Relaxed structures: YSc4N5

Films of YSc4N5 with (100) faces were cut to different thicknesses. Each has the bulk's composition, and bare surfaces. Indices refer to the conventional cell of the ordered crystal (I4/m). On the cubic axes of the simpler crystal in which Sc and Y aren't told apart, (100) is of the type {310}. The in-plane lattice was held at the bulk's, and all atoms relaxed.

The (100) surface of YSc4N5 (I4/m), 3.6 Å film, relaxed in r2SCAN (VASP):
10
Lattice="4.6091 0 0 0 7.2579 0 0 0 15.8445" pbc="T T F"
N 0 0 6.396
Sc 2.305 0 6.419
N 2.305 1.404 7.922
Sc 0 1.47 7.922
N 0 3.629 7.922
Y 2.305 3.629 7.922
Sc 0 5.787 7.922
N 2.305 5.854 7.922
N 0 0 9.448
Sc 2.305 0 9.425

The (100) surface of YSc4N5 (I4/m), 3.6 Å film, relaxed in PBEsol (VASP):
10
Lattice="4.5705 0 0 0 7.198 0 0 0 15.8445" pbc="T T F"
N 0 0 6.407
Sc 2.285 0 6.427
N 2.285 1.39 7.922
Sc 0 1.457 7.922
N 0 3.599 7.922
Y 2.285 3.599 7.922
Sc 0 5.741 7.922
N 2.285 5.808 7.922
N 0 0 9.438
Sc 2.285 0 9.418

The (100) surface of YSc4N5 (I4/m), 7.2 Å film, relaxed in r2SCAN (VASP):
20
Lattice="4.6091 0 0 0 7.2579 0 0 0 19.4436" pbc="T T F"
N 0 0.515 6.573
Sc 2.305 0.458 6.556
N 2.305 5.829 7.228
Sc 0 5.821 7.327
Y 2.305 3.641 7.886
N 0 3.681 8.036
Sc 0 1.438 8.466
N 2.305 1.367 8.477
N 0 6.538 9.357
Sc 2.305 6.566 9.385
Sc 0 4.321 10.058
N 2.305 4.349 10.087
Sc 2.305 2.19 10.978
N 0 2.262 10.966
N 2.305 7.206 11.407
Y 0 7.245 11.557
Sc 2.305 5.066 12.117
N 0 5.058 12.216
N 2.305 3.114 12.871
Sc 0 3.171 12.888

The (100) surface of YSc4N5 (I4/m), 7.2 Å film, relaxed in PBEsol (VASP):
20
Lattice="4.5705 0 0 0 7.198 0 0 0 19.4436" pbc="T T F"
N 0 0.531 6.619
Sc 2.285 0.48 6.597
N 2.285 5.795 7.247
Sc 0 5.785 7.35
Y 2.285 3.617 7.89
N 0 3.666 8.046
Sc 0 1.432 8.513
N 2.285 1.365 8.513
N 0 6.487 9.37
Sc 2.285 6.505 9.393
Sc 0 4.292 10.051
N 2.285 4.31 10.074
N 0 2.234 10.93
Sc 2.285 2.167 10.931
N 2.285 7.131 11.398
Y 0 7.18 11.554
Sc 2.285 5.012 12.094
N 0 5.002 12.197
Sc 0 3.119 12.846
N 2.285 3.068 12.825

The (100) surface of YSc4N5 (I4/m), 10.8 Å film, relaxed in r2SCAN (VASP):
30
Lattice="4.6091 0 0 0 7.2579 0 0 0 23.0426" pbc="T T F"
N 0 0.546 6.573
Sc 2.305 0.487 6.584
Sc 0 5.839 7.325
N 2.305 5.864 7.269
Y 2.305 3.666 7.847
N 0 3.708 8
N 2.305 1.392 8.537
Sc 0 1.471 8.504
N 0 6.512 9.321
Sc 2.305 6.529 9.396
Sc 0 4.319 10.088
N 2.305 4.355 10.11
N 0 2.234 10.759
Sc 2.305 2.214 10.786
Y 0 0 11.521
N 2.305 0 11.521
N 0 5.024 12.284
Sc 2.305 5.044 12.257
N 2.305 2.903 12.933
Sc 0 2.939 12.954
Sc 2.305 0.729 13.647
N 0 0.746 13.722
Sc 0 5.787 14.539
N 2.305 5.866 14.505
N 0 3.549 15.043
Y 2.305 3.592 15.195
Sc 0 1.418 15.717
N 2.305 1.394 15.774
N 0 6.711 16.47
Sc 2.305 6.771 16.459

The (100) surface of YSc4N5 (I4/m), 10.8 Å film, relaxed in PBEsol (VASP):
30
Lattice="4.5705 0 0 0 7.198 0 0 0 23.0426" pbc="T T F"
Sc 2.285 0.498 6.625
N 0 0.552 6.617
N 2.285 5.821 7.299
Sc 0 5.794 7.354
Y 2.285 3.636 7.876
N 0 3.687 8.029
Sc 0 1.454 8.544
N 2.285 1.382 8.566
N 0 6.463 9.337
Sc 2.285 6.474 9.411
Sc 0 4.288 10.1
N 2.285 4.318 10.117
N 0 2.215 10.764
Sc 2.285 2.195 10.792
Y 0 0 11.521
N 2.285 0 11.521
N 0 4.983 12.278
Sc 2.285 5.003 12.251
Sc 0 2.91 12.943
N 2.285 2.88 12.926
Sc 2.285 0.724 13.631
N 0 0.735 13.706
Sc 0 5.744 14.499
N 2.285 5.816 14.477
N 0 3.511 15.013
Y 2.285 3.562 15.167
Sc 0 1.404 15.688
N 2.285 1.377 15.743
N 0 6.646 16.426
Sc 2.285 6.7 16.417

The (100) surface of YSc4N5 (I4/m), 14.4 Å film, relaxed in r2SCAN (VASP):
40
Lattice="4.6091 0 0 0 7.2579 0 0 0 26.6417" pbc="T T F"
N 0 0.534 6.55
Sc 2.305 0.473 6.552
N 2.305 5.849 7.228
Sc 0 5.827 7.299
Y 2.305 3.657 7.832
N 0 3.696 7.991
N 2.305 1.38 8.496
Sc 0 1.458 8.463
N 0 6.507 9.304
Sc 2.305 6.525 9.378
Sc 0 4.315 10.06
N 2.305 4.349 10.07
N 0 2.24 10.785
Sc 2.305 2.205 10.782
Y 0 0.011 11.498
N 2.305 7.255 11.468
Sc 2.305 5.057 12.237
N 0 5.023 12.295
Sc 0 2.911 12.921
N 2.305 2.877 12.871
Sc 2.305 0.718 13.721
N 0 0.752 13.771
N 2.305 5.864 14.347
Sc 0 5.83 14.404
Y 2.305 3.618 15.144
N 0 3.632 15.174
Sc 0 1.424 15.86
N 2.305 1.389 15.857
N 0 6.538 16.572
Sc 2.305 6.572 16.582
Sc 0 4.361 17.264
N 2.305 4.379 17.338
N 0 2.249 18.145
Sc 2.305 2.171 18.179
N 2.305 7.19 18.651
Y 0 7.23 18.809
Sc 2.305 5.06 19.343
N 0 5.038 19.414
N 2.305 3.095 20.091
Sc 0 3.156 20.09

The (100) surface of YSc4N5 (I4/m), 14.4 Å film, relaxed in PBEsol (VASP):
40
Lattice="4.5705 0 0 0 7.198 0 0 0 26.6417" pbc="T T F"
N 0 0.542 6.618
Sc 2.285 0.487 6.616
Sc 0 5.783 7.35
N 2.285 5.809 7.278
Y 2.285 3.628 7.878
N 0 3.678 8.037
Sc 0 1.444 8.526
N 2.285 1.372 8.549
N 0 6.459 9.341
Sc 2.285 6.47 9.414
Sc 0 4.285 10.089
N 2.285 4.312 10.092
N 0 2.221 10.806
Sc 2.285 2.184 10.8
Y 0 0.009 11.518
N 2.285 7.192 11.485
Sc 2.285 5.016 12.247
N 0 4.983 12.304
Sc 0 2.883 12.923
N 2.285 2.853 12.874
Sc 2.285 0.716 13.718
N 0 0.746 13.768
N 2.285 5.814 14.338
Sc 0 5.781 14.394
Y 2.285 3.59 15.123
N 0 3.605 15.157
Sc 0 1.415 15.842
N 2.285 1.378 15.836
N 0 6.485 16.549
Sc 2.285 6.512 16.553
Sc 0 4.327 17.227
N 2.285 4.338 17.301
N 0 2.227 18.093
Sc 2.285 2.155 18.116
N 2.285 7.119 18.605
Y 0 7.169 18.764
Sc 2.285 5.014 19.292
N 0 4.988 19.363
Sc 0 3.112 20.025
N 2.285 3.057 20.023
